Relaxed structures: Cu2TiSeTe2

A uniaxial stress strained Cu2TiSeTe2 along [010]. Positive strain is tensile. Indices refer to the conventional cell of the ordered crystal (Cmc21). The atoms and the rest of the lattice relaxed, so that the only stress is the imposed one.

Cu2TiSeTe2 (Cmc21), relaxed in r2SCAN (VASP):
{"group": "Cmc2_1", "cell": {"a": 12.741, "b": 6.446, "c": 6.296}, "sites": [["Cu", "8b", 0.1551, 0.1024, 0.993], ["Se", "4a", 0, 0.1995, 0.8137], ["Te", "8b", 0.1556, 0.2933, 0.3685], ["Ti", "4a", 0, 0.4586, 0.0932]]}

Cu2TiSeTe2 (Cmc21), relaxed in BEEF-vdW (VASP):
{"group": "Cmc2_1", "cell": {"a": 12.922, "b": 6.547, "c": 6.399}, "sites": [["Cu", "8b", 0.153, 0.1048, 0.9909], ["Se", "4a", 0, 0.2121, 0.8054], ["Te", "8b", 0.1547, 0.2922, 0.3659], ["Ti", "4a", 0, 0.4408, 0.1108]]}

Cu2TiSeTe2 (Cmc21), -0.5% uniaxial strain along [010], relaxed in r2SCAN (VASP):
{"group": "Cmc2_1", "cell": {"a": 12.764, "b": 6.412, "c": 6.302}, "sites": [["Cu", "8b", 0.1549, 0.1033, 0.9933], ["Se", "4a", 0, 0.1984, 0.8134], ["Te", "8b", 0.1557, 0.2934, 0.3685], ["Ti", "4a", 0, 0.4586, 0.0927]]}

Cu2TiSeTe2 (Cmc21), -0.5% uniaxial strain along [010], relaxed in PBEsol (VASP):
{"group": "Cmc2_1", "cell": {"a": 12.67, "b": 6.267, "c": 6.156}, "sites": [["Cu", "8b", 0.1515, 0.1021, 0.999], ["Se", "4a", 0, 0.1888, 0.798], ["Te", "8b", 0.1573, 0.3003, 0.3726], ["Ti", "4a", 0, 0.4503, 0.0886]]}

Cu2TiSeTe2 (Cmc21), -0.5% uniaxial strain along [010], relaxed in BEEF-vdW (VASP):
{"group": "Cmc2_1", "cell": {"a": 12.945, "b": 6.515, "c": 6.399}, "sites": [["Cu", "8b", 0.153, 0.1053, 0.9912], ["Se", "4a", 0, 0.2107, 0.8051], ["Te", "8b", 0.1548, 0.293, 0.3659], ["Ti", "4a", 0, 0.4408, 0.1105]]}

Cu2TiSeTe2 (Cmc21), -1% uniaxial strain along [010], relaxed in r2SCAN (VASP):
{"group": "Cmc2_1", "cell": {"a": 12.792, "b": 6.38, "c": 6.304}, "sites": [["Cu", "8b", 0.155, 0.104, 0.9937], ["Se", "4a", 0, 0.1968, 0.8137], ["Te", "8b", 0.1558, 0.2938, 0.3687], ["Ti", "4a", 0, 0.4599, 0.0913]]}

Cu2TiSeTe2 (Cmc21), -1% uniaxial strain along [010], relaxed in PBEsol (VASP):
{"group": "Cmc2_1", "cell": {"a": 12.701, "b": 6.236, "c": 6.158}, "sites": [["Cu", "8b", 0.1514, 0.1028, 0.9991], ["Se", "4a", 0, 0.1874, 0.7979], ["Te", "8b", 0.1574, 0.3011, 0.3728], ["Ti", "4a", 0, 0.4503, 0.0882]]}

Cu2TiSeTe2 (Cmc21), -1% uniaxial strain along [010], relaxed in BEEF-vdW (VASP) (doubtful: the cells may be in different spin or electronic states, so their differences needn't come from the stated change):
{"group": "Cmc2_1", "cell": {"a": 12.983, "b": 6.482, "c": 6.34}, "sites": [["Cu", "8b", 0.1538, 0.1018, 0.9947], ["Se", "4a", 0, 0.1981, 0.808], ["Te", "8b", 0.1546, 0.2996, 0.3701], ["Ti", "4a", 0, 0.4528, 0.0921]]}

Cu2TiSeTe2 (Cmc21), -1.5% uniaxial strain along [010], relaxed in r2SCAN (VASP):
{"group": "Cmc2_1", "cell": {"a": 12.816, "b": 6.348, "c": 6.307}, "sites": [["Cu", "8b", 0.1548, 0.1046, 0.9941], ["Se", "4a", 0, 0.1957, 0.8134], ["Te", "8b", 0.1559, 0.2941, 0.3688], ["Ti", "4a", 0, 0.46, 0.0907]]}

Cu2TiSeTe2 (Cmc21), -1.5% uniaxial strain along [010], relaxed in PBEsol (VASP):
{"group": "Cmc2_1", "cell": {"a": 12.728, "b": 6.204, "c": 6.161}, "sites": [["Cu", "8b", 0.1514, 0.1037, 0.9992], ["Se", "4a", 0, 0.1862, 0.7977], ["Te", "8b", 0.1574, 0.3016, 0.3728], ["Ti", "4a", 0, 0.4503, 0.088]]}

Cu2TiSeTe2 (Cmc21), -1.5% uniaxial strain along [010], relaxed in BEEF-vdW (VASP) (doubtful: the cells may be in different spin or electronic states, so their differences needn't come from the stated change):
{"group": "Cmc2_1", "cell": {"a": 13.014, "b": 6.45, "c": 6.341}, "sites": [["Cu", "8b", 0.1537, 0.1023, 0.9952], ["Se", "4a", 0, 0.1965, 0.8077], ["Te", "8b", 0.1547, 0.3004, 0.3702], ["Ti", "4a", 0, 0.453, 0.0913]]}

Cu2TiSeTe2 (Cmc21), -1.5% uniaxial strain along [010], other dimensions held, relaxed in r2SCAN (VASP):
{"group": "Cmc2_1", "cell": {"a": 12.744, "b": 6.348, "c": 6.295}, "sites": [["Cu", "8b", 0.1546, 0.104, 0.9947], ["Se", "4a", 0, 0.1957, 0.8118], ["Te", "8b", 0.156, 0.2944, 0.3689], ["Ti", "4a", 0, 0.4585, 0.0909]]}

Cu2TiSeTe2 (Cmc21), -1.5% uniaxial strain along [010], other dimensions held, relaxed in PBEsol (VASP):
{"group": "Cmc2_1", "cell": {"a": 12.642, "b": 6.204, "c": 6.151}, "sites": [["Cu", "8b", 0.1508, 0.1018, 0.0006], ["Se", "4a", 0, 0.186, 0.796], ["Te", "8b", 0.1577, 0.3024, 0.3727], ["Ti", "4a", 0, 0.4494, 0.0872]]}

Cu2TiSeTe2 (Cmc21), -1.5% uniaxial strain along [010], other dimensions held, relaxed in BEEF-vdW (VASP) (doubtful: the cells may be in different spin or electronic states, so their differences needn't come from the stated change):
{"group": "Cmc2_1", "cell": {"a": 12.921, "b": 6.45, "c": 6.4}, "sites": [["Cu", "8b", 0.1535, 0.1041, 0.9959], ["Se", "4a", 0, 0.1991, 0.8071], ["Te", "8b", 0.1545, 0.2982, 0.3696], ["Ti", "4a", 0, 0.4517, 0.0917]]}
